Relaxed structures: Hg2TeO3

Hydrostatic pressure was applied to Hg2TeO3. The atoms and the lattice relaxed at each pressure.

Hg2TeO3 (Pma2), unstable to distortion according to a learned potential, relaxed in r2SCAN+D3(BJ) (VASP):
{"group": "Pma2", "cell": {"a": 11.281, "b": 5.873, "c": 3.556}, "sites": [["Hg", "4d", 0.0609, 0.1848, 0.0439], ["O", "2c", 0.25, 0.2505, 0.5633], ["O", "4d", 0.1249, 0.5348, 0.0979], ["Te", "2c", 0.25, 0.5612, 0.4602]]}

Hg2TeO3 (Pma2), unstable to distortion according to a learned potential, relaxed in PBE+D3(BJ) (VASP):
{"group": "Pma2", "cell": {"a": 11.502, "b": 5.893, "c": 3.547}, "sites": [["Hg", "4d", 0.0604, 0.1852, 0.051], ["O", "2c", 0.25, 0.2429, 0.5571], ["O", "4d", 0.1259, 0.5356, 0.0908], ["Te", "2c", 0.25, 0.5574, 0.4662]]}

Hg2TeO3 (Pma2), at 0.5 GPa, relaxed in r2SCAN+D3(BJ) (VASP):
{"group": "Pma2", "cell": {"a": 11.234, "b": 5.841, "c": 3.504}, "sites": [["Hg", "4d", 0.0623, 0.1841, 0.0432], ["O", "2c", 0.25, 0.2532, 0.5642], ["O", "4d", 0.1248, 0.5384, 0.0953], ["Te", "2c", 0.25, 0.567, 0.4656]]}

Hg2TeO3 (Pma2), at 0.5 GPa, relaxed in PBE+D3(BJ) (VASP):
{"group": "Pma2", "cell": {"a": 11.434, "b": 5.854, "c": 3.477}, "sites": [["Hg", "4d", 0.0624, 0.1842, 0.0499], ["O", "2c", 0.25, 0.2466, 0.5588], ["O", "4d", 0.1259, 0.5401, 0.0865], ["Te", "2c", 0.25, 0.5652, 0.4753]]}

Hg2TeO3 (Pma2), at 1 GPa, relaxed in r2SCAN+D3(BJ) (VASP):
{"group": "Pma2", "cell": {"a": 11.189, "b": 5.811, "c": 3.454}, "sites": [["Hg", "4d", 0.0638, 0.1833, 0.0429], ["O", "2c", 0.25, 0.2558, 0.5648], ["O", "4d", 0.1249, 0.542, 0.0922], ["Te", "2c", 0.25, 0.5728, 0.4719]]}

Hg2TeO3 (Pma2), at 1 GPa, relaxed in PBE+D3(BJ) (VASP):
{"group": "Pma2", "cell": {"a": 11.373, "b": 5.821, "c": 3.416}, "sites": [["Hg", "4d", 0.0641, 0.1831, 0.0497], ["O", "2c", 0.25, 0.2502, 0.5593], ["O", "4d", 0.126, 0.5442, 0.0817], ["Te", "2c", 0.25, 0.5726, 0.4847]]}

Hg2TeO3 (Pma2), at 1.5 GPa, relaxed in r2SCAN+D3(BJ) (VASP):
{"group": "Pma2", "cell": {"a": 11.147, "b": 5.784, "c": 3.407}, "sites": [["Hg", "4d", 0.0651, 0.1825, 0.0435], ["O", "2c", 0.25, 0.2582, 0.5646], ["O", "4d", 0.125, 0.5451, 0.0887], ["Te", "2c", 0.25, 0.5783, 0.4779]]}

Hg2TeO3 (Pma2), at 1.5 GPa, relaxed in PBE+D3(BJ) (VASP):
{"group": "Pma2", "cell": {"a": 11.318, "b": 5.792, "c": 3.358}, "sites": [["Hg", "4d", 0.0658, 0.182, 0.0502], ["O", "2c", 0.25, 0.2534, 0.5589], ["O", "4d", 0.1262, 0.5477, 0.0757], ["Te", "2c", 0.25, 0.5795, 0.4962]]}

Hg2TeO3 (Pma2), at 2 GPa, relaxed in r2SCAN+D3(BJ) (VASP):
{"group": "Pma2", "cell": {"a": 11.104, "b": 5.763, "c": 3.359}, "sites": [["Hg", "4d", 0.0665, 0.1816, 0.0447], ["O", "2c", 0.25, 0.2606, 0.5638], ["O", "4d", 0.1252, 0.5479, 0.0841], ["Te", "2c", 0.25, 0.5834, 0.4854]]}

Hg2TeO3 (Pma2), at 2 GPa, relaxed in PBE+D3(BJ) (VASP):
{"group": "Pma2", "cell": {"a": 11.262, "b": 5.77, "c": 3.295}, "sites": [["Hg", "4d", 0.0675, 0.1807, 0.0513], ["O", "2c", 0.25, 0.2565, 0.5567], ["O", "4d", 0.1267, 0.5509, 0.0667], ["Te", "2c", 0.25, 0.5864, 0.5141]]}
